Relaxed structures: Sc2Ni2BiSb

One point defect at a time was put into Sc2Ni2BiSb: Ni-on-Sc antisite (10-fold site); Sb-on-Sc antisite (10-fold site). The perfect cell has 24 atoms. Its lattice was held, and the atoms relaxed.

A neutral Ni-on-Sc antisite (10-fold site) in Sc2Ni2BiSb (R3m), 24-atom cell, relaxed in r2SCAN (VASP):
{"group": "R3m", "cell": {"a": 8.691, "c": 21.327}, "sites": [["Bi", "3a", 0, 0, 0.5023], ["Bi", "9b", 0.0125, 0.5062, 0.5007], ["Ni", "3a", 0, 0, 0.376], ["Ni", "3a", 0, 0, 0.6948], ["Ni", "3a", 0, 0, 0.8852], ["Ni", "9b", 0.0002, 0.5001, 0.375], ["Ni", "9b", 0.004, 0.502, 0.879], ["Sb", "3a", 0, 0, 0.0034], ["Sb", "9b", 0.0003, 0.5001, 0.0018], ["Sc", "3a", 0, 0, 0.2508], ["Sc", "9b", 0.0029, 0.5015, 0.7525], ["Sc", "9b", 0.0034, 0.5017, 0.2535]]}

A neutral Ni-on-Sc antisite (10-fold site) in Sc2Ni2BiSb (R3m), 24-atom cell, relaxed in PBEsol (VASP):
{"group": "R3m", "cell": {"a": 8.623, "c": 21.16}, "sites": [["Bi", "3a", 0, 0, 0.4976], ["Bi", "9b", 0.1735, 0.347, 0.8326], ["Ni", "3a", 0, 0, 0.1147], ["Ni", "3a", 0, 0, 0.3077], ["Ni", "3a", 0, 0, 0.6238], ["Ni", "9b", 0.1667, 0.3333, 0.9582], ["Ni", "9b", 0.1688, 0.3376, 0.4545], ["Sb", "3a", 0, 0, 0.9964], ["Sb", "9b", 0.1676, 0.3352, 0.3314], ["Sc", "3a", 0, 0, 0.7493], ["Sc", "9b", 0.1683, 0.3366, 0.5807], ["Sc", "9b", 0.1689, 0.3378, 0.0794]]}

A neutral Sb-on-Sc antisite (10-fold site) in Sc2Ni2BiSb (R3m), 24-atom cell, relaxed in r2SCAN (VASP):
{"group": "R3m", "cell": {"a": 8.691, "c": 21.327}, "sites": [["Bi", "3a", 0, 0, 0.4999], ["Bi", "9b", 0.17, 0.34, 0.8349], ["Ni", "3a", 0, 0, 0.3734], ["Ni", "3a", 0, 0, 0.8775], ["Ni", "9b", 0.0007, 0.5004, 0.3728], ["Ni", "9b", 0.1677, 0.3354, 0.2108], ["Sb", "3a", 0, 0, 0.7484], ["Sb", "3a", 0, 0, 0], ["Sb", "9b", 0.0071, 0.5036, 0.9982], ["Sc", "3a", 0, 0, 0.2514], ["Sc", "9b", 0.1667, 0.3334, 0.0819], ["Sc", "9b", 0.1668, 0.3337, 0.5846]]}

A neutral Sb-on-Sc antisite (10-fold site) in Sc2Ni2BiSb (R3m), 24-atom cell, relaxed in PBEsol (VASP):
{"group": "R3m", "cell": {"a": 8.623, "c": 21.16}, "sites": [["Bi", "3a", 0, 0, 0.5002], ["Bi", "9b", 0.0068, 0.5034, 0.4985], ["Ni", "3a", 0, 0, 0.1224], ["Ni", "3a", 0, 0, 0.6265], ["Ni", "9b", 0.0001, 0.5001, 0.6272], ["Ni", "9b", 0.0022, 0.5011, 0.1227], ["Sb", "3a", 0, 0, 0], ["Sb", "3a", 0, 0, 0.2514], ["Sb", "9b", 0.1702, 0.3404, 0.3351], ["Sc", "3a", 0, 0, 0.7486], ["Sc", "9b", 0, 0.5, 0.2514], ["Sc", "9b", 0.0004, 0.5002, 0.7488]]}
